Relaxed structures: BAlSb2

In BAlSb2, one B atom in 7 was replaced by Zn or Ge. All runs used one cell of 28 atoms, in which the atoms and the lattice relaxed.

Zn substituting for B in BAlSb2 (R3m), 1 in 7, relaxed in PBE:
{"group": "R3", "cell": {"a": 10.751, "c": 20.657}, "sites": [["Al", "3a", 0, 0, 0.4982], ["Al", "9b", 0.0511, 0.2456, 0.1643], ["Al", "9b", 0.14, 0.7162, 0.4966], ["B", "9b", 0.0391, 0.2313, 0.6676], ["B", "9b", 0.1469, 0.7113, 0.9972], ["Sb", "3a", 0, 0, 0.3655], ["Sb", "3a", 0, 0, 0.8764], ["Sb", "9b", 0.0483, 0.2367, 0.5565], ["Sb", "9b", 0.0538, 0.263, 0.035], ["Sb", "9b", 0.1374, 0.7097, 0.3664], ["Sb", "9b", 0.1458, 0.7157, 0.8855], ["Zn", "3a", 0, 0, 0.0026]]}

Ge substituting for B in BAlSb2 (R3m), 1 in 7, relaxed in PBE:
{"group": "R3", "cell": {"a": 10.897, "c": 20.45}, "sites": [["Al", "3a", 0, 0, 0.5008], ["Al", "9b", 0.0514, 0.8047, 0.1682], ["Al", "9b", 0.14, 0.4232, 0.5], ["B", "9b", 0.0426, 0.8136, 0.6697], ["B", "9b", 0.142, 0.4379, 0.9996], ["Ge", "3a", 0, 0, 0.9978], ["Sb", "3a", 0, 0, 0.1286], ["Sb", "3a", 0, 0, 0.6343], ["Sb", "9b", 0.0429, 0.8046, 0.2999], ["Sb", "9b", 0.0488, 0.8118, 0.7827], ["Sb", "9b", 0.1155, 0.3928, 0.6308], ["Sb", "9b", 0.1444, 0.4314, 0.1119]]}
